Ti6AuTe2 (P-62m)

Ti6AuTe2 was modelled from Ti6CuTe2 (P-62m) by replacing Cu by Au.

The geometry is from r2SCAN (our DFT code, 500 eV cutoff) under symmetry constraints. Values from the hybrid HSE06 (our DFT code) and PBEsol (our DFT code) follow a separate relaxation.

Computing times, on virtual CPUs of a shared AMD EPYC server
Method | k-points | One run
r2SCAN (our DFT code) | 5×5×9 | 60 s on 1 CPU
PBEsol (our DFT code) | 5×5×9 | 41 s on 1 CPU
SCAN (VASP) | 5×5×9 | not given
HSE06 (our DFT code) | 5×5×9 | 92 s on 6 CPUs
HISS (our DFT code) | 5×5×9 | 3.3 min on 6 CPUs
One run is the wall time to compute the 9-atom cell from scratch, at fixed geometry with those k-points, plus any analysis of its bands, orbitals and charges, which differs between methods.

The resistivity is only the part that phonons cause in a perfect, ordered crystal, by the Boltzmann equation with harmonic phonons and no thermal expansion. In tests, half of 74 compounds measured 1.1 to 2 times r2SCAN's value, or 1.2 to 2.1 times PBEsol's, in part from their defects. A quarter measured more, carbides often several times as much, and a few about a third less than was computed. Spin-orbit coupling is left out, and can matter with Au: in tests with Ta, W, Re, Ir and Pt, leaving it out put the resistivity 4 to 36% low. The mean over directions is the inverse of the mean conductivity, and is near a polycrystal's value. HSE06 tends to make a metal's bands too wide and its moments too large, so a GGA is often nearer to measurement.

The crystal is hexagonal (P-62m). Its primitive cell in extended XYZ format, in Å:
9
Lattice="7.2221 0 0 -3.611 6.2545 0 0 0 3.6604" pbc="T T T"
Ti 2.94 0 0
Ti 2.141 3.708 0
Ti -1.47 2.547 0
Ti 5.402 0 1.83
Ti 0.91 1.576 1.83
Ti -2.701 4.678 1.83
Au 0 0 0
Te 0 4.17 1.83
Te 3.611 2.085 1.83

Method | Formation energy (eV/atom) | Volume per atom (Å³) | Resistivity from phonons at 300 K (mean over directions), in μΩ cm | Bulk modulus (GPa)
r2SCAN | −0.463 | 18.37 | 61.0 | n/a
HSE06 | −0.458 | 18.10 | n/a | n/a
PBEsol | −0.459 | 17.87 | 62.2 | 131

It has no band gap in r2SCAN, and the states at the Fermi level are mainly Ti d. It has none in HSE06 or HISS either.

At 0 K, r2SCAN finds no imaginary vibration in a supercell of 144 atoms.